Relaxed structures from a DFT study of N on O's site in In2O3 (Ia-3)

They can include metastable forms and reference structures, such as a clean host or a free molecule. Learned potentials proposed many of the starting structures, and made any amorphous part.

A periodic cell (In64NO95, charge +3, atomic moments summing to 1.5 μB), relaxed in r2SCAN:
160
Lattice="-10.1568 -10.1568 0 -10.1568 0 -10.1568 0 -10.1568 -10.1568" pbc="T T T"
O -11.567 -11.488 -19.363
O -14.268 -13.814 -18.975
O -16.569 -16.221 -18.907
In -13.033 -15.238 -17.775
In -12.384 -10.183 -17.834
In -10.159 -7.615 -17.474
In -15.234 -12.696 -17.44
O -16.563 -14.268 -16.673
O -13.903 -11.125 -16.673
O -16.168 -18.906 -16.616
O -14.268 -16.665 -16.588
O -11.172 -11.633 -16.615
O -8.802 -9.158 -16.572
O -18.889 -16.536 -16.261
O -11.587 -8.852 -16.264
O -13.803 -13.898 -16.219
In -17.649 -18.015 -15.39
In -10.2 -10.259 -15.361
In -12.703 -17.439 -15.247
In -15.208 -15.217 -15.244
In -10.159 -15.221 -15.244
In -17.742 -13.026 -15.239
In -12.724 -12.366 -15.24
O -13.873 -18.977 -14.277
O -16.645 -16.549 -14.283
O -11.578 -13.873 -14.26
O -8.748 -11.371 -14.26
O -13.821 -8.845 -14.279
N -9.734 -8.077 -14.12
O -10.609 -7.135 -14.137
O -11.125 -16.649 -13.919
O -16.205 -13.804 -13.905
O -14.263 -11.59 -13.903
O -6.602 -9.123 -13.859
O -13.892 -16.211 -13.819
O -18.991 -14.309 -13.837
O -8.803 -14.201 -13.815
O -11.48 -11.085 -13.834
In -15.243 -17.761 -13.044
In -10.177 -12.688 -13.03
In -17.424 -15.219 -12.707
In -12.355 -15.236 -12.705
In -13.045 -10.176 -12.703
In -2.884 -10.16 -12.708
In -7.874 -10.266 -12.649
In -12.436 -4.968 -12.647
In -10.155 -17.774 -12.385
In -15.235 -12.696 -12.357
In -5.077 -12.695 -12.352
In -10.15 -7.625 -11.884
O -11.505 -19.34 -11.615
O -8.807 -16.208 -11.614
O -13.899 -14.266 -11.593
O -6.371 -11.154 -11.562
O -16.568 -11.125 -11.593
O -11.132 -13.8 -11.488
O -19.336 -11.591 -11.491
O -9.164 -11.603 -11.494
O -11.482 -9.221 -11.545
O -14.246 -8.745 -11.511
O -4.131 -8.732 -11.515
O -6.063 -6.491 -11.514
O -8.829 -6.02 -11.549
O -11.147 -3.632 -11.493
O -11.576 -16.574 -11.151
O -8.643 -8.872 -11.184
O -11.657 -6.375 -11.201
O -16.672 -13.895 -11.134
O -6.513 -13.904 -11.132
O -13.799 -11.498 -11.13
O -3.642 -11.488 -11.132
In -7.612 -17.443 -10.189
In -15.229 -15.218 -10.165
In -10.154 -15.246 -10.182
In -12.703 -13.053 -10.158
In -17.765 -12.339 -10.161
In -15.238 -10.172 -10.162
In -2.543 -7.947 -10.19
In -5.097 -15.233 -10.148
In -7.592 -12.384 -10.127
In -10.161 -10.235 -10.125
In -5.058 -10.158 -10.148
In -12.746 -7.984 -10.133
In -7.562 -7.248 -10.133
In -10.149 -5.003 -10.127
In -12.719 -2.85 -10.126
O -8.742 -13.903 -9.206
O -11.599 -11.516 -9.168
O -16.658 -8.818 -9.198
O -6.513 -8.823 -9.203
O -13.794 -6.409 -9.204
O -3.652 -6.415 -9.199
O -8.712 -3.72 -9.17
O -11.11 -8.725 -8.855
O -9.201 -6.511 -8.855
O -9.178 -16.663 -8.837
O -14.259 -13.806 -8.812
O -16.209 -11.586 -8.814
O -6.042 -11.576 -8.819
O -3.742 -9.169 -8.75
O -0.977 -8.727 -8.839
O -11.482 -14.298 -8.713
O -8.807 -11.142 -8.734
O -13.898 -9.203 -8.728
O -6.412 -6.027 -8.731
O -11.502 -4.093 -8.735
O -8.828 -0.937 -8.717
In -10.168 -12.699 -7.976
In -15.217 -7.614 -7.989
In -5.095 -7.619 -7.991
In -10.142 -2.535 -7.976
In -7.927 -15.209 -7.676
In -17.428 -10.161 -7.633
In -12.363 -10.166 -7.602
In -7.276 -10.152 -7.619
In -7.949 -5.069 -7.604
In -2.884 -5.072 -7.63
In -10.154 -7.619 -7.28
In -5.079 -2.541 -7.277
O -9.135 -13.753 -6.461
O -13.906 -11.142 -6.499
O -8.82 -9.184 -6.516
O -4.151 -6.481 -6.462
O -11.489 -6.053 -6.518
O -6.407 -4.095 -6.496
O -11.13 -11.607 -6.41
O -6.042 -8.726 -6.431
O -1.359 -6.075 -6.407
O -9.182 -3.629 -6.41
O -6.507 -11.494 -6.064
O -11.593 -8.831 -6.053
O -8.718 -6.406 -6.054
O -3.631 -3.75 -6.036
O -6.526 -1.328 -6.039
In -10.116 -15.123 -5.213
In -2.675 -7.381 -5.241
In -12.697 -12.367 -5.079
In -10.151 -10.171 -5.087
In -5.102 -10.176 -5.087
In -7.607 -7.953 -5.088
In -5.061 -5.061 -5.079
In -7.614 -2.868 -5.077
In -5.094 -0.016 -5.083
O -8.732 -11.518 -4.105
O -6.435 -6.415 -4.116
O -1.406 -3.864 -4.103
O -9.184 -8.742 -3.761
O -11.508 -11.191 -3.66
O -6.416 -9.18 -3.66
O -3.546 -6.116 -3.701
O -6.031 -3.655 -3.739
O -4.123 -1.422 -3.74
In -10.133 -12.705 -2.874
In -5.065 -7.631 -2.882
In -7.271 -5.075 -2.55
In -7.955 -10.156 -2.549
O -6.023 -6.503 -1.357
O -3.784 -4.082 -1.405
O -8.735 -8.817 -0.994
In -10.157 -10.144 -0.027

A periodic cell (In64NO95, atomic moments summing to 0.7 μB), relaxed in r2SCAN:
160
Lattice="-10.1568 -10.1568 0 -10.1568 0 -10.1568 0 -10.1568 -10.1568" pbc="T T T"
O -11.58 -11.501 -19.345
O -14.264 -13.813 -18.973
O -16.576 -16.205 -18.892
In -13.039 -15.237 -17.773
In -12.349 -10.156 -17.778
In -10.159 -7.614 -17.451
In -15.231 -12.698 -17.428
O -16.573 -14.266 -16.663
O -13.889 -11.128 -16.662
O -8.827 -9.184 -16.719
O -16.207 -18.891 -16.573
O -14.266 -16.66 -16.577
O -11.118 -11.578 -16.574
O -18.891 -16.555 -16.234
O -13.805 -13.894 -16.203
O -11.592 -8.81 -16.22
In -7.622 -7.935 -15.263
In -12.699 -17.433 -15.235
In -15.231 -15.232 -15.235
In -17.772 -13.043 -15.236
In -12.692 -12.351 -15.232
In -15.231 -10.158 -15.235
In -10.155 -10.147 -15.243
O -13.826 -18.975 -14.268
O -16.642 -16.576 -14.275
O -11.578 -13.898 -14.269
O -13.808 -8.816 -14.265
O -8.712 -11.49 -14.247
N -9.226 -8.629 -13.952
O -11.124 -16.664 -13.896
O -16.205 -13.813 -13.894
O -14.267 -11.581 -13.893
O -11.133 -6.498 -13.908
O -13.889 -16.205 -13.811
O -18.974 -14.272 -13.814
O -8.815 -14.26 -13.811
O -11.499 -11.137 -13.811
O -6.434 -9.198 -13.793
In -15.237 -17.769 -13.039
In -10.161 -12.694 -13.038
In -17.433 -15.245 -12.702
In -12.351 -15.236 -12.698
In -13.032 -10.159 -12.695
In -7.94 -10.184 -12.673
In -2.885 -10.16 -12.697
In -12.353 -5.076 -12.701
In -10.156 -17.777 -12.354
In -15.236 -12.698 -12.354
In -5.072 -12.706 -12.35
In -10.164 -7.605 -12.331
O -11.5 -19.347 -11.588
O -8.815 -16.204 -11.59
O -13.894 -14.269 -11.583
O -16.577 -11.128 -11.584
O -6.411 -11.141 -11.569
O -11.501 -9.192 -11.561
O -8.813 -6.044 -11.562
O -11.126 -13.812 -11.5
O -19.346 -11.583 -11.503
O -9.182 -11.591 -11.49
O -14.266 -8.734 -11.501
O -4.115 -8.736 -11.501
O -6.049 -6.506 -11.499
O -11.124 -3.658 -11.5
O -11.583 -16.579 -11.131
O -16.662 -13.899 -11.131
O -6.501 -13.9 -11.125
O -13.812 -11.5 -11.127
O -3.651 -11.502 -11.125
O -8.709 -8.841 -11.127
O -11.584 -6.418 -11.123
In -7.619 -17.432 -10.16
In -10.159 -15.237 -10.163
In -12.697 -13.041 -10.16
In -17.775 -12.357 -10.163
In -15.234 -10.158 -10.161
In -10.159 -10.165 -10.152
In -5.072 -10.162 -10.151
In -12.699 -7.969 -10.153
In -2.542 -7.962 -10.163
In -7.613 -7.274 -10.153
In -15.232 -5.084 -10.157
In -5.08 -5.079 -10.159
In -12.692 -2.886 -10.156
In -7.61 -12.363 -10.145
In -10.154 -5.074 -10.15
O -8.737 -13.894 -9.192
O -11.585 -11.501 -9.185
O -16.654 -8.814 -9.193
O -6.501 -8.818 -9.188
O -13.807 -6.423 -9.187
O -3.656 -6.421 -9.192
O -8.728 -3.739 -9.183
O -9.188 -16.655 -8.832
O -14.269 -13.811 -8.818
O -16.204 -11.582 -8.819
O -6.043 -11.584 -8.811
O -11.122 -8.735 -8.811
O -0.974 -8.734 -8.829
O -9.189 -6.509 -8.812
O -11.5 -14.267 -8.737
O -8.813 -11.128 -8.731
O -13.896 -9.19 -8.729
O -3.736 -9.189 -8.733
O -6.418 -6.048 -8.731
O -11.495 -4.11 -8.728
O -8.814 -0.977 -8.746
In -10.162 -12.697 -7.962
In -15.236 -7.618 -7.96
In -5.076 -7.619 -7.962
In -10.152 -2.537 -7.962
In -7.961 -15.228 -7.628
In -17.436 -10.154 -7.631
In -12.355 -10.157 -7.615
In -7.271 -10.159 -7.615
In -7.96 -5.08 -7.616
In -2.885 -5.078 -7.622
In -10.156 -7.622 -7.268
In -5.08 -2.54 -7.276
O -13.898 -11.126 -6.503
O -8.814 -9.191 -6.502
O -11.498 -6.05 -6.503
O -1.343 -6.046 -6.514
O -6.42 -4.11 -6.503
O -9.186 -13.799 -6.424
O -11.129 -11.582 -6.42
O -6.045 -8.734 -6.42
O -4.113 -6.5 -6.423
O -9.186 -3.651 -6.416
O -6.511 -1.341 -6.054
O -6.5 -11.499 -6.046
O -11.584 -8.818 -6.043
O -8.731 -6.421 -6.046
O -3.656 -3.736 -6.049
In -10.156 -15.234 -5.092
In -12.699 -12.352 -5.08
In -10.157 -10.16 -5.079
In -7.616 -7.964 -5.078
In -2.542 -7.275 -5.088
In -10.156 -5.081 -5.078
In -5.079 -5.079 -5.081
In -7.612 -2.884 -5.077
In -5.089 -0.008 -5.079
O -8.732 -11.501 -4.113
O -6.502 -6.421 -4.112
O -1.424 -3.737 -4.114
O -11.501 -11.128 -3.656
O -6.419 -9.19 -3.655
O -9.188 -8.735 -3.74
O -3.737 -6.047 -3.656
O -6.045 -3.656 -3.736
O -4.115 -1.426 -3.736
In -10.156 -12.698 -2.886
In -5.077 -7.62 -2.886
In -7.961 -10.16 -2.542
In -7.272 -5.081 -2.542
O -3.734 -4.114 -1.422
O -6.046 -6.505 -1.344
O -8.731 -8.817 -0.973
In -10.156 -10.158 -0.004

A periodic cell (In64NO95, charge +2, atomic moments summing to 0.8 μB), relaxed in r2SCAN:
160
Lattice="-10.1568 -10.1568 0 -10.1568 0 -10.1568 0 -10.1568 -10.1568" pbc="T T T"
O -11.56 -11.502 -19.36
O -14.266 -13.82 -18.97
O -16.567 -16.219 -18.911
In -13.029 -15.243 -17.773
In -12.371 -10.186 -17.83
In -10.155 -7.62 -17.491
In -15.23 -12.7 -17.431
O -16.564 -14.27 -16.672
O -13.895 -11.132 -16.672
O -16.204 -18.886 -16.586
O -14.261 -16.666 -16.589
O -11.141 -11.595 -16.589
O -8.822 -9.17 -16.627
O -18.864 -16.536 -16.305
O -11.626 -8.836 -16.315
O -13.8 -13.902 -16.212
In -10.23 -10.158 -15.282
In -7.584 -7.875 -15.31
In -12.695 -17.441 -15.245
In -15.216 -15.228 -15.243
In -17.75 -13.037 -15.243
In -12.705 -12.364 -15.24
In -15.242 -10.174 -15.244
In -5.097 -10.16 -15.245
O -13.855 -18.98 -14.277
O -16.638 -16.561 -14.276
O -11.574 -13.894 -14.273
O -8.749 -11.391 -14.264
O -13.81 -8.836 -14.274
N -9.64 -8.187 -14.222
O -10.599 -7.146 -14.228
O -11.118 -16.662 -13.915
O -16.202 -13.81 -13.898
O -14.267 -11.589 -13.898
O -13.887 -16.214 -13.82
O -18.975 -14.304 -13.83
O -8.798 -14.219 -13.82
O -11.504 -11.125 -13.811
O -6.556 -9.156 -13.834
In -15.244 -17.769 -13.045
In -10.171 -12.691 -13.043
In -17.415 -15.23 -12.703
In -12.35 -15.24 -12.71
In -7.877 -10.272 -12.66
In -13.046 -10.179 -12.695
In -2.884 -10.168 -12.713
In -12.429 -4.967 -12.652
In -10.15 -17.78 -12.379
In -15.233 -12.699 -12.353
In -5.075 -12.698 -12.357
In -10.143 -7.627 -12.092
O -11.5 -19.352 -11.618
O -8.801 -16.208 -11.616
O -13.893 -14.271 -11.589
O -6.376 -11.156 -11.557
O -16.568 -11.128 -11.586
O -11.48 -9.201 -11.566
O -8.825 -6.038 -11.568
O -11.126 -13.808 -11.503
O -19.333 -11.594 -11.505
O -9.165 -11.603 -11.495
O -14.245 -8.746 -11.505
O -4.124 -8.739 -11.518
O -6.058 -6.5 -11.506
O -11.139 -3.637 -11.494
O -11.575 -16.581 -11.151
O -8.674 -8.861 -11.217
O -11.621 -6.389 -11.238
O -16.665 -13.899 -11.129
O -6.505 -13.903 -11.132
O -13.803 -11.502 -11.124
O -3.642 -11.498 -11.132
In -7.608 -17.443 -10.188
In -15.227 -15.229 -10.162
In -10.153 -15.246 -10.187
In -12.697 -13.055 -10.16
In -17.764 -12.344 -10.157
In -15.236 -10.168 -10.156
In -2.538 -7.957 -10.189
In -5.091 -15.239 -10.147
In -7.595 -12.378 -10.132
In -10.152 -10.206 -10.144
In -5.057 -10.161 -10.15
In -12.72 -7.976 -10.149
In -7.584 -7.264 -10.149
In -10.151 -5.035 -10.142
In -12.71 -2.862 -10.127
O -8.743 -13.896 -9.208
O -11.586 -11.51 -9.185
O -16.654 -8.818 -9.193
O -6.517 -8.825 -9.208
O -13.787 -6.417 -9.208
O -3.649 -6.421 -9.197
O -8.721 -3.728 -9.182
O -9.182 -16.662 -8.857
O -0.967 -8.736 -8.86
O -14.261 -13.812 -8.813
O -16.205 -11.581 -8.81
O -6.037 -11.581 -8.814
O -3.739 -9.179 -8.754
O -11.11 -8.73 -8.85
O -9.195 -6.513 -8.85
O -11.488 -14.289 -8.73
O -8.809 -11.133 -8.739
O -13.893 -9.196 -8.73
O -6.414 -6.041 -8.735
O -11.494 -4.106 -8.737
O -8.816 -0.953 -8.734
In -10.163 -12.7 -7.973
In -15.225 -7.619 -7.972
In -5.086 -7.623 -7.985
In -10.142 -2.532 -7.96
In -7.931 -15.211 -7.675
In -17.436 -10.152 -7.623
In -12.356 -10.166 -7.615
In -7.272 -10.157 -7.618
In -7.951 -5.074 -7.616
In -2.878 -5.078 -7.629
In -10.15 -7.624 -7.279
In -5.078 -2.539 -7.279
O -13.9 -11.136 -6.503
O -8.815 -9.191 -6.512
O -11.485 -6.057 -6.514
O -6.41 -4.101 -6.502
O -9.153 -13.776 -6.449
O -11.133 -11.606 -6.418
O -6.037 -8.734 -6.433
O -4.129 -6.494 -6.448
O -1.347 -6.061 -6.443
O -9.175 -3.64 -6.417
O -6.503 -11.497 -6.057
O -11.581 -8.832 -6.054
O -8.717 -6.416 -6.056
O -3.636 -3.748 -6.043
O -6.516 -1.333 -6.045
In -10.091 -15.202 -5.176
In -2.607 -7.365 -5.202
In -12.696 -12.373 -5.084
In -10.15 -10.176 -5.087
In -7.604 -7.962 -5.087
In -10.151 -5.074 -5.087
In -5.058 -5.072 -5.088
In -7.615 -2.864 -5.082
O -8.727 -11.517 -4.113
O -6.437 -6.422 -4.118
O -1.397 -3.866 -4.111
O -9.181 -8.745 -3.758
O -11.503 -11.193 -3.664
O -6.411 -9.187 -3.663
O -3.562 -6.099 -3.694
O -6.026 -3.658 -3.747
O -4.12 -1.429 -3.748
In -10.128 -12.715 -2.884
In -5.055 -7.635 -2.886
In -7.95 -10.163 -2.552
In -7.261 -5.078 -2.555
O -6.019 -6.505 -1.362
O -3.774 -4.087 -1.401
O -8.726 -8.821 -0.994
In -10.149 -10.154 -0.03

A periodic cell (In32NO47, charge +3, net moment 2 μB), relaxed in HSE06:
80
Lattice="0 0 -10.1568 0 10.1568 0 10.1568 0 0" pbc="T T T"
In 7.551 2.182 -10.148
In 2.594 2.908 -10.148
In 5.059 5.104 -10.143
In 0.003 5.155 -10.131
In 7.58 7.3 -10.116
In 2.564 7.946 -10.119
In 5.086 10.142 -10.144
In 10.143 10.092 -10.13
O 3.643 1.343 -9.199
O 6.503 3.747 -9.2
O 1.422 6.437 -9.171
O 8.723 8.81 -9.169
O 9.189 1.44 -8.852
O 0.955 3.652 -8.85
O 6.048 6.502 -8.8
O 4.096 8.744 -8.802
O 6.404 0.972 -8.744
O 3.74 4.117 -8.745
O 8.815 6.042 -8.712
O 1.331 9.205 -8.712
In 5.072 2.544 -8.015
In 10.152 7.624 -7.982
In 2.877 0.001 -7.62
In 2.235 5.118 -7.649
In 7.27 5.087 -7.62
In 7.911 10.129 -7.648
In 10.149 2.546 -7.296
In 5.072 7.623 -7.279
O 4.143 1.415 -6.465
O 5.999 3.676 -6.469
O 3.75 6.073 -6.495
O 6.396 9.173 -6.495
O 1.344 1.006 -6.404
O 8.8 4.084 -6.396
O 1.019 6.586 -6.443
O 9.131 8.664 -6.44
O 8.703 1.297 -6.098
O 1.439 3.794 -6.096
O 6.517 6.41 -6.04
O 3.629 8.836 -6.04
In 2.685 2.308 -5.235
In 7.454 2.777 -5.243
In 0.038 5.218 -5.215
In 10.109 10.034 -5.209
In 5.11 5.12 -5.08
In 2.57 7.306 -5.067
In 7.578 7.941 -5.069
In 5.036 10.125 -5.079
O 6.404 1.321 -4.125
O 3.744 3.767 -4.125
O 8.754 6.311 -4.082
O 1.392 8.931 -4.082
O 9.709 3.018 -3.955
N 0.409 2.091 -3.942
O 3.538 1.041 -3.699
O 6.613 4.045 -3.701
O 1.34 6.083 -3.685
O 4.114 6.509 -3.73
O 6.033 8.735 -3.729
O 8.806 9.158 -3.682
In 5.074 2.544 -2.878
In 10.153 7.621 -2.86
In 2.888 5.104 -2.544
In 7.868 5.194 -2.481
In 2.274 10.056 -2.482
In 7.258 10.141 -2.543
In 5.071 7.624 -2.182
In 10.152 2.544 -1.706
O 8.811 0.948 -1.386
O 6.04 1.412 -1.366
O 4.107 3.677 -1.367
O 1.334 4.141 -1.386
O 6.367 6.084 -1.399
O 3.776 9.165 -1.4
O 9.15 6.538 -1.319
O 0.994 8.71 -1.32
O 1.489 1.293 -1.03
O 8.658 3.794 -1.042
O 3.634 6.418 -0.969
O 6.511 8.827 -0.968

A periodic cell (In32NO47, charge +2, net moment 1 μB), relaxed in HSE06:
80
Lattice="0 0 -10.1568 0 10.1568 0 10.1568 0 0" pbc="T T T"
In 0.003 5.133 -10.142
In 5.062 5.095 -10.134
In 7.588 7.3 -10.106
In 2.555 7.949 -10.109
In 10.142 10.116 -10.143
In 5.081 10.152 -10.132
O 3.633 1.349 -9.196
O 6.511 3.746 -9.197
O 1.413 6.437 -9.164
O 8.726 8.815 -9.159
O 9.186 1.443 -8.873
O 0.953 3.653 -8.868
O 6.047 6.503 -8.79
O 4.093 8.75 -8.789
O 6.4 0.98 -8.739
O 3.739 4.114 -8.744
O 8.816 6.047 -8.716
O 1.33 9.205 -8.725
In 5.063 2.544 -7.981
In 10.151 7.638 -7.946
In 2.861 0.018 -7.605
In 2.23 5.121 -7.649
In 7.277 5.084 -7.611
In 7.914 10.135 -7.641
In 10.149 2.545 -7.314
In 5.07 7.629 -7.265
O 1.318 1.002 -6.465
O 3.75 6.077 -6.493
O 6.392 9.176 -6.491
O 4.099 1.439 -6.428
O 6.023 3.672 -6.449
O 8.811 4.098 -6.423
O 1.003 6.568 -6.419
O 9.151 8.713 -6.402
O 8.662 1.32 -6.151
O 1.455 3.804 -6.142
O 6.519 6.415 -6.031
O 3.625 8.839 -6.034
In 7.524 2.799 -5.193
In 0.063 5.138 -5.165
In 2.573 2.293 -5.142
In 5.104 5.107 -5.082
In 2.552 7.312 -5.066
In 7.595 7.944 -5.068
In 5.033 10.147 -5.078
In 10.073 10.152 -5.111
O 6.428 1.326 -4.118
N 0.511 1.969 -4.069
O 3.738 3.763 -4.115
O 8.763 6.291 -4.081
O 1.391 8.926 -4.072
O 9.73 2.997 -4.045
O 3.583 1.016 -3.668
O 6.6 4.055 -3.686
O 1.351 6.08 -3.67
O 4.115 6.508 -3.728
O 6.023 8.739 -3.727
O 8.782 9.125 -3.65
In 5.076 2.538 -2.88
In 0 7.616 -2.865
In 2.896 5.097 -2.54
In 7.873 5.195 -2.477
In 2.271 10.053 -2.481
In 7.25 10.14 -2.535
In 5.069 7.626 -2.179
In 0 2.541 -1.91
O 8.812 0.956 -1.409
O 6.04 1.414 -1.355
O 4.111 3.671 -1.358
O 1.334 4.132 -1.407
O 6.37 6.085 -1.389
O 3.771 9.162 -1.383
O 9.155 6.537 -1.314
O 0.987 8.709 -1.315
O 1.464 1.31 -1.07
O 8.687 3.776 -1.084
O 3.636 6.418 -0.958
O 6.506 8.825 -0.954
In 7.574 2.191 -0.003
In 2.57 2.901 -0.004

A periodic cell (In32NO47, charge +1), relaxed in HSE06:
80
Lattice="0 0 -10.1568 0 10.1568 0 10.1568 0 0" pbc="T T T"
In 2.566 2.889 -10.153
In 5.068 5.083 -10.141
In 7.598 7.292 -10.122
In 2.553 7.943 -10.111
In 10.152 10.12 -10.135
In 5.085 10.155 -10.13
O 3.654 1.349 -9.18
O 6.514 3.741 -9.201
O 1.409 6.428 -9.171
O 8.728 8.809 -9.16
O 9.187 1.436 -8.866
O 0.959 3.654 -8.871
O 6.041 6.504 -8.797
O 4.1 8.748 -8.788
O 6.407 0.982 -8.737
O 3.745 4.112 -8.739
O 8.814 6.051 -8.74
O 1.338 9.18 -8.726
In 5.068 2.54 -7.953
In 10.148 7.632 -7.932
In 2.224 5.118 -7.651
In 2.861 0.021 -7.604
In 7.273 5.086 -7.622
In 7.925 10.138 -7.639
In 10.15 2.549 -7.318
In 5.073 7.63 -7.257
O 1.314 0.986 -6.523
O 8.808 4.122 -6.502
O 3.744 6.077 -6.493
O 6.396 9.185 -6.488
O 4.081 1.45 -6.4
O 6.037 3.671 -6.434
O 0.99 6.549 -6.411
O 9.166 8.741 -6.39
O 8.656 1.336 -6.168
O 1.457 3.798 -6.166
O 6.513 6.422 -6.035
O 3.631 8.837 -6.033
In 7.593 2.828 -5.16
In 5.033 0.011 -5.076
In 10.077 0.087 -5.075
In 2.477 2.275 -5.098
In 0.053 5.076 -5.142
In 5.095 5.094 -5.084
In 2.536 7.316 -5.068
In 7.607 7.95 -5.072
O 6.45 1.337 -4.113
O 9.613 3.15 -4.097
O 3.709 3.756 -4.114
O 8.753 6.303 -4.093
O 1.396 8.936 -4.073
N 0.513 1.972 -3.984
O 6.567 4.073 -3.681
O 1.345 6.08 -3.666
O 4.111 6.508 -3.732
O 6.022 8.744 -3.731
O 3.591 1.008 -3.649
O 8.784 9.138 -3.647
In 5.071 2.54 -2.889
In 10.154 7.622 -2.881
In 2.887 5.085 -2.542
In 7.897 5.164 -2.486
In 2.26 10.066 -2.461
In 7.257 10.148 -2.534
In 5.074 7.619 -2.186
In 0.034 2.494 -2.006
O 8.803 0.938 -1.388
O 6.034 1.415 -1.355
O 4.117 3.664 -1.353
O 1.348 4.118 -1.407
O 6.386 6.072 -1.395
O 3.771 9.156 -1.379
O 9.164 6.524 -1.332
O 0.982 8.698 -1.32
O 8.718 3.748 -1.093
O 1.483 1.28 -0.991
O 3.644 6.415 -0.962
O 6.503 8.818 -0.957
In 7.595 2.192 -0.01
In 0.003 5.107 -0.004

A periodic cell (In32NO47, net moment 1 μB), relaxed in HSE06:
80
Lattice="0 0 -10.1568 0 10.1568 0 10.1568 0 0" pbc="T T T"
In 2.544 7.947 -10.152
O 3.663 1.343 -9.193
O 6.501 3.732 -9.193
O 1.421 6.417 -9.186
O 8.731 8.811 -9.186
O 9.183 1.419 -8.828
O 0.97 3.654 -8.833
O 6.048 6.498 -8.819
O 4.11 8.734 -8.815
O 6.418 0.97 -8.737
O 3.737 4.106 -8.741
O 8.815 6.05 -8.74
O 1.343 9.174 -8.749
In 5.078 2.539 -7.965
In -0.001 7.62 -7.963
In 2.879 0.001 -7.632
In 7.958 0.001 -7.623
In 2.198 5.084 -7.629
In 7.273 5.078 -7.625
In 10.153 2.542 -7.295
In 5.08 7.618 -7.277
O 1.332 0.976 -6.565
O 8.813 4.109 -6.515
O 3.738 6.053 -6.507
O 6.419 9.185 -6.503
O 4.107 1.423 -6.42
O 6.047 3.659 -6.429
O 0.974 6.515 -6.423
O 9.187 8.738 -6.422
O 8.72 1.348 -6.068
O 1.421 3.759 -6.083
O 6.504 6.422 -6.055
O 3.651 8.817 -6.056
In 10.155 0.003 -5.095
In 2.541 2.221 -5.111
In 7.613 2.882 -5.088
In -0.001 5.08 -5.093
In 5.083 5.082 -5.085
In 2.543 7.276 -5.081
In 7.615 7.963 -5.081
In 5.068 10.152 -5.08
O 6.486 1.341 -4.113
O 3.674 3.74 -4.12
O 8.735 6.418 -4.116
O 1.438 8.826 -4.09
N 0.923 1.531 -3.811
O 9.179 3.66 -3.757
O 6.423 4.106 -3.661
O 1.342 6.051 -3.664
O 4.108 6.5 -3.74
O 6.041 8.734 -3.738
O 8.806 9.171 -3.661
O 3.713 0.959 -3.642
In 5.075 2.538 -2.889
In 10.153 7.616 -2.888
In 7.96 5.08 -2.55
In 2.881 5.071 -2.549
In 2.223 10.119 -2.512
In 7.274 10.155 -2.545
In 10.147 2.554 -2.175
In 5.085 7.606 -2.199
O 8.806 0.963 -1.412
O 6.045 1.417 -1.35
O 4.107 3.654 -1.351
O 1.347 4.114 -1.412
O 6.424 6.043 -1.424
O 3.746 9.165 -1.41
O 9.185 6.498 -1.349
O 0.972 8.72 -1.342
O 1.444 1.316 -0.987
O 8.731 3.737 -0.979
O 3.658 6.413 -0.976
O 6.502 8.809 -0.975
In 7.613 2.19 -0.005
In 2.543 2.88 -0.006
In 0 5.082 -0.003
In 5.079 5.074 -0.006
In 7.618 7.271 -0.004
In 10.154 10.148 -0.004
In 5.085 10.152 0

A periodic cell (In32NO47, charge -1), relaxed in HSE06:
80
Lattice="0 0 -10.1568 0 10.1568 0 10.1568 0 0" pbc="T T T"
In 0 10.153 -10.151
In 2.534 2.882 -10.149
O 3.673 1.349 -9.18
O 6.502 3.736 -9.193
O 1.419 6.42 -9.193
O 8.725 8.811 -9.18
O 9.177 1.427 -8.819
O 0.963 3.669 -8.818
O 6.048 6.5 -8.824
O 4.106 8.734 -8.828
O 6.416 0.968 -8.739
O 3.74 4.112 -8.738
O 8.813 6.056 -8.745
O 1.345 9.164 -8.738
In 5.079 2.535 -7.954
In 0 7.625 -7.952
In 2.88 0.004 -7.624
In 7.964 0.01 -7.616
In 2.192 5.079 -7.626
In 7.279 5.08 -7.627
In 0.008 2.534 -7.283
In 5.079 7.624 -7.285
O 1.33 0.965 -6.577
O 8.82 4.114 -6.522
O 3.74 6.051 -6.515
O 6.424 9.184 -6.508
O 4.097 1.434 -6.41
O 6.056 3.661 -6.429
O 0.969 6.496 -6.43
O 9.198 8.759 -6.411
O 8.712 1.356 -6.079
O 1.436 3.746 -6.075
O 6.503 6.424 -6.059
O 3.666 8.813 -6.063
In 5.088 0.006 -5.084
In 7.63 2.888 -5.083
In 0.009 5.062 -5.086
In 5.077 5.076 -5.088
In 2.542 7.267 -5.089
In 7.629 7.965 -5.084
In 0.006 0.048 -5.036
In 2.495 2.175 -5.032
O 6.537 1.341 -4.113
O 3.671 3.736 -4.122
O 8.739 6.421 -4.126
O 1.422 8.752 -4.125
N 0.985 1.413 -3.725
O 9.152 3.696 -3.748
O 6.411 4.113 -3.661
O 1.347 6.017 -3.663
O 4.11 6.495 -3.743
O 6.049 8.725 -3.743
O 3.821 0.944 -3.638
O 8.796 9.157 -3.646
In 5.086 2.531 -2.894
In 0.011 7.61 -2.898
In 2.168 0.037 -2.559
In 2.883 5.056 -2.551
In 7.961 5.081 -2.552
In 7.281 10.154 -2.542
In 0.019 2.515 -2.235
In 5.062 7.627 -2.207
O 8.798 0.953 -1.399
O 1.35 4.113 -1.411
O 6.419 6.053 -1.432
O 9.18 6.501 -1.353
O 3.713 9.191 -1.432
O 6.052 1.423 -1.345
O 4.114 3.649 -1.345
O 0.958 8.722 -1.342
O 8.745 3.726 -0.989
O 3.655 6.417 -0.98
O 6.487 8.812 -0.973
O 1.421 1.335 -0.871
In 5.066 0.008 -0.016
In 7.623 2.194 -0.008
In -0.001 5.076 -0.014
In 5.079 5.075 -0.011
In 7.617 7.279 -0.011
In 2.527 7.96 -0.017
